Relaxed structures: CdHg3Zn2S6

In CdHg3Zn2S6, one Zn atom in 6 (site 2 of 2) was replaced by B, Mg or Au. All runs used one cell of 36 atoms, in which the atoms and the lattice relaxed.

CdHg3Zn2S6 (P3m1), relaxed in r2SCAN+D4:
{"group": "P3m1", "cell": {"a": 4.019, "c": 20.047}, "sites": [["Cd", "1c", "2/3", "1/3", 0.83], ["Hg", "1a", 0, 0, 0.0069], ["Hg", "1a", 0, 0, 0.5079], ["Hg", "1b", "1/3", "2/3", 0.3312], ["S", "1a", 0, 0, 0.1328], ["S", "1a", 0, 0, 0.634], ["S", "1b", "1/3", "2/3", 0.4564], ["S", "1b", "1/3", "2/3", 0.7824], ["S", "1c", "2/3", "1/3", 0.2808], ["S", "1c", "2/3", "1/3", 0.9551], ["Zn", "1b", "1/3", "2/3", 0.667], ["Zn", "1c", "2/3", "1/3", 0.1655]]}

B substituting for Zn (site 2 of 2) in CdHg3Zn2S6 (P3m1), 1 in 6, relaxed in r2SCAN:
{"group": "P31m", "cell": {"a": 6.944, "c": 20.121}, "sites": [["B", "1a", 0, 0, 0.8328], ["Cd", "1a", 0, 0, 0.1766], ["Cd", "2b", "1/3", "2/3", 0.1645], ["Hg", "3c", 0, 0.3191, 0.9915], ["Hg", "3c", 0, 0.336, 0.4924], ["Hg", "3c", 0, 0.6739, 0.6704], ["S", "1a", 0, 0, 0.051], ["S", "1a", 0, 0, 0.7378], ["S", "2b", "1/3", "2/3", 0.0382], ["S", "2b", "1/3", "2/3", 0.7208], ["S", "3c", 0, 0.2805, 0.8639], ["S", "3c", 0, 0.332, 0.366], ["S", "3c", 0, 0.66, 0.2164], ["S", "3c", 0, 0.6703, 0.5466], ["Zn", "2b", "1/3", "2/3", 0.8333], ["Zn", "3c", 0, 0.6637, 0.3322]]}

B substituting for Zn (site 2 of 2) in CdHg3Zn2S6 (P3m1), 1 in 6, relaxed in PBEsol:
{"group": "P31m", "cell": {"a": 6.903, "c": 19.869}, "sites": [["B", "1a", 0, 0, 0.1672], ["Cd", "1a", 0, 0, 0.8234], ["Cd", "2b", "1/3", "2/3", 0.8357], ["Hg", "3c", 0, 0.3264, 0.3288], ["Hg", "3c", 0, 0.6641, 0.5068], ["Hg", "3c", 0, 0.6807, 0.0086], ["S", "1a", 0, 0, 0.2636], ["S", "1a", 0, 0, 0.9496], ["S", "2b", "1/3", "2/3", 0.2798], ["S", "2b", "1/3", "2/3", 0.9626], ["S", "3c", 0, 0.3298, 0.4534], ["S", "3c", 0, 0.3401, 0.7841], ["S", "3c", 0, 0.668, 0.6337], ["S", "3c", 0, 0.7199, 0.1366], ["Zn", "2b", "1/3", "2/3", 0.166], ["Zn", "3c", 0, 0.3361, 0.6673]]}

B substituting for Zn (site 2 of 2) in CdHg3Zn2S6 (P3m1), 1 in 6, relaxed in r2SCAN+D4:
{"group": "P31m", "cell": {"a": 6.908, "c": 20.079}, "sites": [["B", "1a", 0, 0, 0.8327], ["Cd", "1a", 0, 0, 0.177], ["Cd", "2b", "1/3", "2/3", 0.1642], ["Hg", "3c", 0, 0.3186, 0.9911], ["Hg", "3c", 0, 0.3361, 0.4921], ["Hg", "3c", 0, 0.674, 0.6702], ["S", "1a", 0, 0, 0.0515], ["S", "1a", 0, 0, 0.7379], ["S", "2b", "1/3", "2/3", 0.0382], ["S", "2b", "1/3", "2/3", 0.7212], ["S", "3c", 0, 0.2813, 0.8639], ["S", "3c", 0, 0.3318, 0.366], ["S", "3c", 0, 0.6594, 0.2166], ["S", "3c", 0, 0.6704, 0.5467], ["Zn", "2b", "1/3", "2/3", 0.8336], ["Zn", "3c", 0, 0.6637, 0.3323]]}

Mg substituting for Zn (site 2 of 2) in CdHg3Zn2S6 (P3m1), 1 in 6, relaxed in r2SCAN:
{"group": "P31m", "cell": {"a": 7.023, "c": 20.091}, "sites": [["Cd", "1a", 0, 0, 0.8311], ["Cd", "2b", "1/3", "2/3", 0.8282], ["Hg", "3c", 0, 0.3349, 0.3318], ["Hg", "3c", 0, 0.6628, 0.0053], ["Hg", "3c", 0, 0.667, 0.5078], ["Mg", "1a", 0, 0, 0.1638], ["S", "1a", 0, 0, 0.2845], ["S", "1a", 0, 0, 0.9569], ["S", "2b", "1/3", "2/3", 0.2816], ["S", "2b", "1/3", "2/3", 0.9538], ["S", "3c", 0, 0.3318, 0.7828], ["S", "3c", 0, 0.3339, 0.4576], ["S", "3c", 0, 0.6537, 0.1316], ["S", "3c", 0, 0.6663, 0.6345], ["Zn", "2b", "1/3", "2/3", 0.1658], ["Zn", "3c", 0, 0.3326, 0.6671]]}

Mg substituting for Zn (site 2 of 2) in CdHg3Zn2S6 (P3m1), 1 in 6, relaxed in PBEsol:
{"group": "P31m", "cell": {"a": 6.978, "c": 19.885}, "sites": [["Cd", "1a", 0, 0, 0.1689], ["Cd", "2b", "1/3", "2/3", 0.1718], ["Hg", "3c", 0, 0.333, 0.4926], ["Hg", "3c", 0, 0.3373, 0.9952], ["Hg", "3c", 0, 0.6652, 0.6684], ["Mg", "1a", 0, 0, 0.8369], ["S", "1a", 0, 0, 0.0427], ["S", "1a", 0, 0, 0.7148], ["S", "2b", "1/3", "2/3", 0.0459], ["S", "2b", "1/3", "2/3", 0.7178], ["S", "3c", 0, 0.3337, 0.3655], ["S", "3c", 0, 0.3481, 0.8685], ["S", "3c", 0, 0.6662, 0.5422], ["S", "3c", 0, 0.6683, 0.2168], ["Zn", "2b", "1/3", "2/3", 0.8342], ["Zn", "3c", 0, 0.6674, 0.3332]]}

Mg substituting for Zn (site 2 of 2) in CdHg3Zn2S6 (P3m1), 1 in 6, relaxed in r2SCAN+D4:
{"group": "P31m", "cell": {"a": 6.992, "c": 20.032}, "sites": [["Cd", "1a", 0, 0, 0.1688], ["Cd", "2b", "1/3", "2/3", 0.1718], ["Hg", "3c", 0, 0.333, 0.492], ["Hg", "3c", 0, 0.3373, 0.9946], ["Hg", "3c", 0, 0.6652, 0.6681], ["Mg", "1a", 0, 0, 0.8364], ["S", "1a", 0, 0, 0.0431], ["S", "1a", 0, 0, 0.7158], ["S", "2b", "1/3", "2/3", 0.0464], ["S", "2b", "1/3", "2/3", 0.7185], ["S", "3c", 0, 0.3337, 0.3655], ["S", "3c", 0, 0.3462, 0.8684], ["S", "3c", 0, 0.6662, 0.5425], ["S", "3c", 0, 0.6684, 0.2174], ["Zn", "2b", "1/3", "2/3", 0.8342], ["Zn", "3c", 0, 0.6674, 0.333]]}

Au substituting for Zn (site 2 of 2) in CdHg3Zn2S6 (P3m1), 1 in 6, relaxed in r2SCAN:
36
Lattice="6.0973 3.4987 0.0157 6.116 -3.5311 0.0314 -0.0778 0.0449 -19.9811" pbc="T T T"
Hg 5.982 -3.447 -19.876
Hg 8 0.048 -19.876
Hg 3.845 0.117 -19.698
S 3.934 0.065 -17.254
S 8.281 0.149 -17.326
S 6.016 3.289 -17.342
Au 6.693 -1.527 -16.819
Zn 2.007 -1.073 -16.633
Zn 3.956 2.303 -16.633
S 6.08 -1.173 -14.401
S 1.98 -1.105 -14.296
S 3.971 2.343 -14.296
Hg 4.033 -2.306 -13.438
Hg 6.038 1.165 -13.438
Hg 7.996 -2.28 -13.224
S 4.048 -2.334 -10.869
S 6.069 1.167 -10.869
S 2.004 1.179 -10.764
Hg 4.071 -0.014 -9.826
Hg 8.095 0.043 -9.824
Hg 12.131 -0.028 -9.809
S 4.021 0.015 -7.288
S 8.095 0.012 -7.281
S 12.158 -0.013 -7.265
Zn 4.032 -2.327 -6.624
Zn 8.089 -2.334 -6.626
Zn 6.055 1.177 -6.624
S 4.035 -2.324 -4.307
S 8.08 -2.328 -4.305
S 6.054 1.173 -4.307
Cd 10.127 -1.18 -3.381
Cd 1.993 -1.144 -3.412
Cd 6.058 -1.161 -3.327
S 10.119 -1.186 -0.864
S 1.994 -1.135 -0.895
S 5.997 -1.126 -0.809

Au substituting for Zn (site 2 of 2) in CdHg3Zn2S6 (P3m1), 1 in 6, relaxed in PBEsol:
36
Lattice="6.0448 3.477 0.0131 6.056 -3.4964 0.0261 -0.0646 0.0373 -19.8144" pbc="T T T"
Hg 5.941 -3.428 -19.716
Hg 7.948 0.048 -19.716
Hg 3.842 0.101 -19.551
S 8.195 0.141 -17.193
S 5.973 3.285 -17.206
S 3.944 0.043 -17.113
Au 6.559 -1.468 -16.666
Zn 2.001 -1.066 -16.513
Zn 3.932 2.28 -16.513
S 6.022 -1.158 -14.265
S 10.011 -1.165 -14.158
S 1.967 -1.112 -14.184
Hg 4.005 -2.288 -13.306
Hg 5.992 1.155 -13.306
Hg 7.954 -2.273 -13.158
S 4.004 -2.31 -10.768
S 6.011 1.166 -10.768
S 1.985 1.174 -10.697
Hg 4.018 -0.001 -9.749
Hg 8.02 0.037 -9.75
Hg 12.031 -0.008 -9.737
S 3.991 0.015 -7.23
S 8.028 0.015 -7.226
S 12.055 -0.003 -7.212
Zn 3.999 -2.309 -6.577
Zn 8.021 -2.311 -6.577
Zn 6.008 1.17 -6.577
S 4 -2.305 -4.269
S 8.009 -2.305 -4.267
S 6.005 1.167 -4.269
Cd 10.037 -1.161 -3.354
Cd 1.977 -1.136 -3.38
Cd 6.004 -1.147 -3.302
S 10.031 -1.171 -0.858
S 1.983 -1.126 -0.884
S 5.951 -1.116 -0.806

Au substituting for Zn (site 2 of 2) in CdHg3Zn2S6 (P3m1), 1 in 6, relaxed in r2SCAN+D4:
36
Lattice="6.0686 3.487 0.0161 6.0831 -3.5121 0.0322 -0.0794 0.0458 -19.9215" pbc="T T T"
Hg 5.94 -3.423 -19.811
Hg 7.95 0.058 -19.811
Hg 3.815 0.125 -19.629
S 8.243 0.16 -17.274
S 5.984 3.271 -17.29
S 3.93 0.058 -17.193
Au 6.659 -1.517 -16.789
Zn 1.998 -1.063 -16.579
Zn 3.935 2.292 -16.579
S 6.045 -1.163 -14.374
S 1.964 -1.089 -14.252
S 10.024 -1.178 -14.22
Hg 4.01 -2.29 -13.405
Hg 6.004 1.164 -13.405
Hg 7.938 -2.256 -13.167
S 4.029 -2.323 -10.844
S 6.041 1.163 -10.844
S 1.998 1.174 -10.725
Hg 4.06 -0.017 -9.792
Hg 12.069 -0.026 -9.774
Hg 8.058 0.051 -9.79
S 4.003 0.016 -7.265
S 8.056 0.017 -7.257
S 12.098 -0.007 -7.241
Zn 4.012 -2.315 -6.605
Zn 8.048 -2.32 -6.61
Zn 6.026 1.174 -6.605
S 4.014 -2.313 -4.295
S 8.038 -2.313 -4.296
S 6.025 1.171 -4.295
Cd 10.074 -1.169 -3.368
Cd 1.982 -1.137 -3.4
Cd 6.026 -1.152 -3.313
S 10.063 -1.175 -0.861
S 1.981 -1.124 -0.893
S 5.959 -1.113 -0.805
